Relaxed structures: AlNbO4

In AlNbO4, every Al atom was replaced by Y or In. Each began in the structure of AlNbO4, and the atoms and the lattice relaxed within its symmetry.

YNbO4 (Cmmm), unstable to distortion according to a learned potential, relaxed in SCAN+rVV10 (VASP):
{"group": "Cmmm", "cell": {"a": 6.891, "b": 7.09, "c": 3.226}, "sites": [["Nb", "2a", 0, 0, 0], ["O", "4g", 0.2194, 0.5, 0], ["O", "4j", 0, 0.1782, 0.5], ["Y", "2c", 0, 0.5, 0.5]]}

InNbO4 (Cmmm), unstable to distortion according to a learned potential, relaxed in SCAN+rVV10 (VASP):
{"group": "Cmmm", "cell": {"a": 6.738, "b": 6.939, "c": 3.144}, "sites": [["In", "2c", 0, 0.5, 0.5], ["Nb", "2a", 0, 0, 0], ["O", "4g", 0.2108, 0.5, 0], ["O", "4j", 0, 0.1822, 0.5]]}

InNbO4 (Cmmm), unstable to distortion according to a learned potential, relaxed in LDA (SIESTA):
{"group": "Cmmm", "cell": {"a": 6.733, "b": 6.917, "c": 3.129}, "sites": [["In", "2c", 0, 0.5, 0.5], ["Nb", "2a", 0, 0, 0], ["O", "4g", 0.2106, 0.5, 0], ["O", "4j", 0, 0.1816, 0.5]]}
